Relaxed structures: InTe

Films of InTe with (001) faces were cut to different thicknesses. Each has the bulk's composition, and bare surfaces. The in-plane lattice was held at the bulk's, and all atoms relaxed.

The (001) surface of InTe (Fm-3m), 6.3 Å film, relaxed in PBE (GPAW):
4
Lattice="4.4295 0 0 0 4.4295 0 0 0 16.1375" pbc="T T F"
Te 0 0 6.33
In 2.215 2.215 6.766
In 0 0 9.371
Te 2.215 2.215 9.808

The (001) surface of InTe (Fm-3m), 9.4 Å film, relaxed in PBE (GPAW):
6
Lattice="4.4295 0 0 0 4.4295 0 0 0 19.2751" pbc="T T F"
Te 0 0 6.316
In 2.215 2.215 6.553
In 0 0 9.638
Te 2.215 2.215 9.638
In 2.215 2.215 12.722
Te 0 0 12.959

The (001) surface of InTe (Fm-3m), 12.6 Å film, relaxed in PBE (GPAW):
8
Lattice="4.4295 0 0 0 4.4295 0 0 0 22.4126" pbc="T T F"
Te 0 0 6.185
In 2.215 2.215 6.571
In 0 0 9.298
Te 2.215 2.215 9.611
Te 0 0 12.802
In 2.215 2.215 13.115
In 0 0 15.841
Te 2.215 2.215 16.228

The (001) surface of InTe (Fm-3m), 15.7 Å film, relaxed in PBE (GPAW):
10
Lattice="4.4295 0 0 0 4.4295 0 0 0 25.5501" pbc="T T F"
Te 0 0 6.21
In 2.215 2.215 6.506
In 0 0 9.437
Te 2.215 2.215 9.558
Te 0 0 12.775
In 2.215 2.215 12.775
Te 2.215 2.215 15.992
In 0 0 16.113
In 2.215 2.215 19.044
Te 0 0 19.34
